Magnetic moments of Ti2Mn3Si (P63/mmc)

The starting structure is that of Sc2Fe3Si (P63/mmc), with Fe replaced by Mn, and Sc replaced by Ti.

Method
VASP relaxed the atoms and the lattice in PBE, with PBE PAW potentials (Si, Ti_pv, Mn_pv), a 520 eV cutoff, Gaussian smearing of 0.1 eV and 7×7×4 k-points along the computed cell's own vectors. The spins are collinear and spin–orbit coupling is left out, so no moment has an orbital part. An atom's moment is the part within a sphere round it, so the atoms' moments needn't add up to the cell's. In a test, a search of spin orders like the one below ended with antiparallel spins for three in four known antiferromagnets, and with parallel ones for seven in eight ferromagnets.

Computing times, on virtual CPUs of a shared server
Method | k-points | Work | Runs | Total CPU time
PBE (VASP) | 7×7×4 | 1 cell of 12 atoms, relaxed | 5 | 3.9 h
A total includes any relaxation, mostly from another method's geometry, and further runs for band edges, spin states, other properties or references, whose cells and meshes can differ.

The PBE formation energy is against the pure elements, each relaxed by the same method, and has no fitted corrections. In a test on known compounds, such values lay typically 0.05 eV per atom from measured enthalpies, and over 0.18 in one case of ten. It doesn't show whether the crystal is stable against other compounds.

Results
Property | Method and value
Net spin moment of the 12-atom cell | PBE gives 0.03 μB
Formation energy | PBE gives −0.480 eV/atom
Volume | PBE gives 12.77 Å³ per atom

In PBE the state given has no atom with a moment of 0.1 μB or more, and no gap or one of under 0.1 eV. Its spins started with sizes of 4 μB on Mn. The crystal was first relaxed from a start with parallel spins, and two other patterns of signs were then tried at that geometry. The first state is the one given. The nearest other had no atom with a moment of 0.1 μB or more, with a net moment of 0.00 μB for this cell, and lay within 1 meV per atom of Mn of it, above or below. So small a difference leaves the true order open. The relaxation kept the symmetry of the atoms and their starting spins. Any distortions of under 0.02 Å were then averaged out.

Structure
The crystal is hexagonal (P63/mmc). Its 12-atom cell in POSCAR format:
Ti2Mn3Si
1.0
4.7645 0 0
-2.3823 4.1262 0
0 0 7.7943
Si Ti Mn
2 4 6
Direct
0 0 0.5
0 0 0
0.3333 0.6667 0.9346
0.6667 0.3333 0.0654
0.6667 0.3333 0.4346
0.3333 0.6667 0.5654
0.1741 0.8259 0.25
0.1741 0.3482 0.25
0.6518 0.8259 0.25
0.8259 0.1741 0.75
0.8259 0.6518 0.75
0.3482 0.1741 0.75

Spin moments in μB, in the same order of atoms:
PBE: 0.00 0.00 0.00 0.00 0.00 0.00 0.01 0.01 0.01 0.01 0.01 0.01